Relaxed structures: Li2CdSnSe2Te2

In Li2CdSnSe2Te2, every Cd atom was replaced by Mg or Zn. Each began in the structure of Li2CdSnSe2Te2, and the atoms and the lattice relaxed within its symmetry.

Li2CdSnSe2Te2 (C2), relaxed in LDA (VASP):
{"group": "C2", "cell": {"a": 13.396, "b": 6.063, "c": 6.037, "beta": 115.77}, "sites": [["Cd", "2a", 0, 0.4991, 0], ["Li", "4c", 0.2494, 0.9946, 0.2928], ["Se", "4c", 0.1263, 0.2501, 0.3747], ["Sn", "2b", 0, 0.0202, 0.5], ["Te", "4c", 0.1414, 0.7595, 0.8796]]}

Li2CdSnSe2Te2 (C2), relaxed in r2SCAN+rVV10 (our DFT code):
{"group": "C2", "cell": {"a": 13.656, "b": 6.134, "c": 6.099, "beta": 115.69}, "sites": [["Cd", "2a", 0, 0.4945, 0], ["Li", "4c", 0.2497, 0.9979, 0.292], ["Se", "4c", 0.1249, 0.2475, 0.3788], ["Sn", "2b", 0, 0.019, 0.5], ["Te", "4c", 0.1383, 0.7617, 0.8774]]}

Li2CdSnSe2Te2 (C2), relaxed in B3PW91 (VASP):
{"group": "C2", "cell": {"a": 13.833, "b": 6.178, "c": 6.161, "beta": 115.57}, "sites": [["Cd", "2a", 0, 0.4934, 0], ["Li", "4c", 0.2497, 0.9989, 0.2908], ["Se", "4c", 0.1234, 0.2464, 0.3795], ["Sn", "2b", 0, 0.0181, 0.5], ["Te", "4c", 0.1361, 0.7629, 0.8751]]}

Li2CdSnSe2Te2 (C2), relaxed in PBEsol+D3 (SIESTA):
{"group": "C2", "cell": {"a": 13.4, "b": 6.096, "c": 6.052, "beta": 116.01}, "sites": [["Cd", "2a", 0, 0.5003, 0], ["Li", "4c", 0.2496, 0.9943, 0.2941], ["Se", "4c", 0.1276, 0.25, 0.375], ["Sn", "2b", 0, 0.0199, 0.5], ["Te", "4c", 0.143, 0.7595, 0.8811]]}

Li2MgSnSe2Te2 (C2), relaxed in PBEsol (our DFT code):
{"group": "C2", "cell": {"a": 13.583, "b": 6.079, "c": 6.061, "beta": 115.49}, "sites": [["Li", "4c", 0.2494, 0.9986, 0.2928], ["Mg", "2a", 0, 0.4869, 0], ["Se", "4c", 0.1237, 0.2532, 0.3725], ["Sn", "2b", 0, 0.019, 0.5], ["Te", "4c", 0.1381, 0.7592, 0.8797]]}

Li2MgSnSe2Te2 (C2), relaxed in LDA (VASP):
{"group": "C2", "cell": {"a": 13.412, "b": 6.029, "c": 6.007, "beta": 115.63}, "sites": [["Li", "4c", 0.2494, 0.9983, 0.293], ["Mg", "2a", 0, 0.4875, 0], ["Se", "4c", 0.1248, 0.2542, 0.3721], ["Sn", "2b", 0, 0.0194, 0.5], ["Te", "4c", 0.1396, 0.7581, 0.8817]]}

Li2MgSnSe2Te2 (C2), relaxed in r2SCAN+rVV10 (our DFT code):
{"group": "C2", "cell": {"a": 13.686, "b": 6.085, "c": 6.048, "beta": 115.45}, "sites": [["Li", "4c", 0.2497, 0.0014, 0.2924], ["Mg", "2a", 0, 0.4841, 0], ["Se", "4c", 0.1228, 0.2527, 0.3738], ["Sn", "2b", 0, 0.0182, 0.5], ["Te", "4c", 0.1359, 0.7587, 0.8803]]}

Li2MgSnSe2Te2 (C2), relaxed in HSE06 (VASP):
{"group": "C2", "cell": {"a": 13.772, "b": 6.093, "c": 6.077, "beta": 115.4}, "sites": [["Li", "4c", 0.2497, 0.0024, 0.291], ["Mg", "2a", 0, 0.4829, 0], ["Se", "4c", 0.1218, 0.2519, 0.3745], ["Sn", "2b", 0, 0.0175, 0.5], ["Te", "4c", 0.1345, 0.7594, 0.8788]]}

Li2MgSnSe2Te2 (C2), relaxed in PBEsol+D3 (SIESTA):
{"group": "C2", "cell": {"a": 13.445, "b": 6.061, "c": 6.026, "beta": 115.81}, "sites": [["Li", "4c", 0.2495, 0.9979, 0.2945], ["Mg", "2a", 0, 0.4897, 0], ["Se", "4c", 0.1259, 0.254, 0.3723], ["Sn", "2b", 0, 0.0188, 0.5], ["Te", "4c", 0.141, 0.7578, 0.8833]]}

Li2ZnSnSe2Te2 (C2), relaxed in PBEsol (our DFT code):
{"group": "C2", "cell": {"a": 13.658, "b": 5.918, "c": 5.877, "beta": 114.97}, "sites": [["Li", "4c", 0.2498, 0.0016, 0.2948], ["Se", "4c", 0.1195, 0.2621, 0.3587], ["Sn", "2b", 0, 0.0183, 0.5], ["Te", "4c", 0.1335, 0.7454, 0.889], ["Zn", "2a", 0, 0.4912, 0]]}

Li2ZnSnSe2Te2 (C2), relaxed in LDA (VASP):
{"group": "C2", "cell": {"a": 13.48, "b": 5.871, "c": 5.825, "beta": 115.07}, "sites": [["Li", "4c", 0.2498, 0.0014, 0.2952], ["Se", "4c", 0.1206, 0.2633, 0.358], ["Sn", "2b", 0, 0.0184, 0.5], ["Te", "4c", 0.1348, 0.7442, 0.8912], ["Zn", "2a", 0, 0.4918, 0]]}

Li2ZnSnSe2Te2 (C2), relaxed in r2SCAN+rVV10 (our DFT code):
{"group": "C2", "cell": {"a": 13.727, "b": 5.933, "c": 5.878, "beta": 114.99}, "sites": [["Li", "4c", 0.2499, 0.003, 0.2943], ["Se", "4c", 0.1192, 0.2608, 0.3606], ["Sn", "2b", 0, 0.0182, 0.5], ["Te", "4c", 0.1323, 0.7462, 0.8883], ["Zn", "2a", 0, 0.4895, 0]]}

Li2ZnSnSe2Te2 (C2), relaxed in B3PW91 (VASP):
{"group": "C2", "cell": {"a": 13.886, "b": 5.981, "c": 5.948, "beta": 114.96}, "sites": [["Li", "4c", 0.2499, 0.0034, 0.2923], ["Se", "4c", 0.1183, 0.259, 0.3624], ["Sn", "2b", 0, 0.0177, 0.5], ["Te", "4c", 0.1308, 0.7483, 0.8852], ["Zn", "2a", 0, 0.4886, 0]]}

Li2ZnSnSe2Te2 (C2), relaxed in HSE06 (VASP):
{"group": "C2", "cell": {"a": 13.817, "b": 5.96, "c": 5.93, "beta": 115.03}, "sites": [["Li", "4c", 0.2499, 0.0035, 0.2922], ["Se", "4c", 0.1188, 0.2588, 0.3632], ["Sn", "2b", 0, 0.0178, 0.5], ["Te", "4c", 0.1313, 0.7486, 0.8855], ["Zn", "2a", 0, 0.4884, 0]]}

Li2ZnSnSe2Te2 (C2), relaxed in PBEsol+D3 (SIESTA):
{"group": "C2", "cell": {"a": 13.541, "b": 5.919, "c": 5.843, "beta": 115.47}, "sites": [["Li", "4c", 0.2496, 0.5035, 0.7034], ["Se", "4c", 0.1223, 0.2611, 0.3615], ["Sn", "2b", 0, 0.017, 0.5], ["Te", "4c", 0.1367, 0.745, 0.8937], ["Zn", "2a", 0, 0.4917, 0]]}

Li2ZnSnSe2Te2 (C2), held on the lattice of Li2CdSnSe2Te2, relaxed in r2SCAN (our DFT code):
{"group": "C2", "cell": {"a": 13.768, "b": 6.164, "c": 6.138, "beta": 115.63}, "sites": [["Li", "4c", 0.2498, 0.002, 0.2901], ["Se", "4c", 0.1175, 0.2592, 0.3608], ["Sn", "2b", 0, 0.0194, 0.5], ["Te", "4c", 0.1295, 0.7494, 0.8823], ["Zn", "2a", 0, 0.4871, 0]]}

Li2ZnSnSe2Te2 (C2), held on the lattice of Li2CdSnSe2Te2, relaxed in PBEsol (our DFT code):
{"group": "C2", "cell": {"a": 13.569, "b": 6.114, "c": 6.094, "beta": 115.66}, "sites": [["Li", "4c", 0.2497, 0.0004, 0.2914], ["Se", "4c", 0.1189, 0.2612, 0.3591], ["Sn", "2b", 0, 0.0197, 0.5], ["Te", "4c", 0.1319, 0.7481, 0.8847], ["Zn", "2a", 0, 0.4889, 0]]}

Li2ZnSnSe2Te2 (C2), held on the lattice of Li2CdSnSe2Te2, relaxed in LDA (VASP):
{"group": "C2", "cell": {"a": 13.395, "b": 6.063, "c": 6.038, "beta": 115.78}, "sites": [["Li", "4c", 0.2498, 0.0001, 0.2919], ["Se", "4c", 0.1199, 0.2624, 0.3584], ["Sn", "2b", 0, 0.0199, 0.5], ["Te", "4c", 0.1332, 0.7467, 0.887], ["Zn", "2a", 0, 0.4896, 0]]}

Li2ZnSnSe2Te2 (C2), held on the lattice of Li2CdSnSe2Te2, relaxed in r2SCAN+rVV10 (our DFT code):
{"group": "C2", "cell": {"a": 13.657, "b": 6.133, "c": 6.099, "beta": 115.7}, "sites": [["Li", "4c", 0.2499, 0.0018, 0.291], ["Se", "4c", 0.1183, 0.2598, 0.3609], ["Sn", "2b", 0, 0.0194, 0.5], ["Te", "4c", 0.1307, 0.7489, 0.8839], ["Zn", "2a", 0, 0.4876, 0]]}

Li2ZnSnSe2Te2 (C2), held on the lattice of Li2CdSnSe2Te2, relaxed in HSE06 (VASP):
{"group": "C2", "cell": {"a": 13.76, "b": 6.154, "c": 6.144, "beta": 115.67}, "sites": [["Li", "4c", 0.2499, 0.0025, 0.2893], ["Se", "4c", 0.1178, 0.2575, 0.3636], ["Sn", "2b", 0, 0.0187, 0.5], ["Te", "4c", 0.1297, 0.7513, 0.881], ["Zn", "2a", 0, 0.4865, 0]]}

Li2ZnSnSe2Te2 (C2), held on the lattice of Li2CdSnSe2Te2, relaxed in PBEsol+D3 (SIESTA):
{"group": "C2", "cell": {"a": 13.402, "b": 6.094, "c": 6.054, "beta": 116.02}, "sites": [["Li", "4c", 0.2499, 0.5004, 0.707], ["Se", "4c", 0.1222, 0.2612, 0.3615], ["Sn", "2b", 0, 0.0193, 0.5], ["Te", "4c", 0.1354, 0.7478, 0.8887], ["Zn", "2a", 0, 0.4899, 0]]}
